Relaxed structures: Hf5Co2Sb

One point defect at a time was put into Hf5Co2Sb: Hf-on-Co antisite; Sb vacancy. The perfect cell has 32 atoms. Its lattice was held, and the atoms relaxed.

A neutral Hf-on-Co antisite in Hf5Co2Sb (Fmmm), 32-atom cell, relaxed in r2SCAN:
{"group": "Amm2", "cell": {"a": 9.9, "b": 12.656, "c": 9.9}, "sites": [["Co", "2a", 0, 0, 0.1063], ["Co", "2b", 0.5, 0, 0.6224], ["Co", "2b", 0.5, 0, 0.8845], ["Co", "4c", 0.1262, 0, 0.731], ["Co", "4c", 0.361, 0, 0.2556], ["Hf", "2a", 0, 0, 0.3961], ["Hf", "4c", 0.2452, 0, 0.9976], ["Hf", "4c", 0.2539, 0, 0.5059], ["Hf", "4d", 0, 0.1356, 0.904], ["Hf", "4d", 0, 0.1541, 0.6051], ["Hf", "4e", 0.5, 0.1243, 0.0969], ["Hf", "4e", 0.5, 0.1273, 0.4153], ["Hf", "8f", 0.1667, 0.14, 0.2446], ["Hf", "8f", 0.3419, 0.1286, 0.7499], ["Sb", "8f", 0.2571, 0.2476, 0.9975]]}

A neutral Hf-on-Co antisite in Hf5Co2Sb (Fmmm), 32-atom cell, relaxed in PBEsol (doubtful: it relaxed to a cell whose proportions differ from the given one's by over 8%):
{"group": "Amm2", "cell": {"a": 9.77, "b": 12.62, "c": 9.77}, "sites": [["Co", "2a", 0, 0, 0.1065], ["Co", "2b", 0.5, 0, 0.6226], ["Co", "2b", 0.5, 0, 0.8838], ["Co", "4c", 0.1251, 0, 0.7342], ["Co", "4c", 0.3608, 0, 0.2555], ["Hf", "2a", 0, 0, 0.3911], ["Hf", "4c", 0.2393, 0, 0.9996], ["Hf", "4c", 0.2547, 0, 0.5058], ["Hf", "4d", 0, 0.1418, 0.9007], ["Hf", "4d", 0, 0.1547, 0.602], ["Hf", "4e", 0.5, 0.1247, 0.0936], ["Hf", "4e", 0.5, 0.1291, 0.4116], ["Hf", "8f", 0.1662, 0.1447, 0.2469], ["Hf", "8f", 0.3406, 0.1295, 0.7516], ["Sb", "8f", 0.2583, 0.2483, 0.999]]}

A neutral Sb vacancy in Hf5Co2Sb (Fmmm), 32-atom cell, relaxed in r2SCAN:
{"group": "C222", "cell": {"a": 9.9, "b": 12.656, "c": 9.9}, "sites": [["Co", "4k", 0.25, 0.25, 0.1151], ["Co", "4k", 0.25, 0.25, 0.3835], ["Co", "8l", 0.1152, 0.2449, 0.7534], ["Hf", "4g", 0, 0.2432, 0], ["Hf", "4h", 0, 0.2477, 0.5], ["Hf", "8l", 0.0876, 0.378, 0.2489], ["Hf", "8l", 0.0951, 0.1202, 0.2518], ["Hf", "8l", 0.2447, 0.3781, 0.9071], ["Hf", "8l", 0.2485, 0.3788, 0.5892], ["Sb", "2b", 0, 0.5, 0], ["Sb", "2c", 0, 0.5, 0.5], ["Sb", "2d", 0, 0, 0.5]]}

A neutral Sb vacancy in Hf5Co2Sb (Fmmm), 32-atom cell, relaxed in PBEsol (doubtful: it relaxed to a cell whose proportions differ from the given one's by over 8%):
{"group": "C222", "cell": {"a": 9.77, "b": 12.62, "c": 9.77}, "sites": [["Co", "4k", 0.25, 0.25, 0.1161], ["Co", "4k", 0.25, 0.25, 0.3818], ["Co", "8l", 0.1169, 0.2461, 0.7546], ["Hf", "4g", 0, 0.2492, 0], ["Hf", "4h", 0, 0.2474, 0.5], ["Hf", "8l", 0.0893, 0.3816, 0.2502], ["Hf", "8l", 0.0926, 0.1177, 0.2493], ["Hf", "8l", 0.2488, 0.3812, 0.5898], ["Hf", "8l", 0.2496, 0.3824, 0.908], ["Sb", "2b", 0, 0.5, 0], ["Sb", "2c", 0, 0.5, 0.5], ["Sb", "2d", 0, 0, 0.5]]}
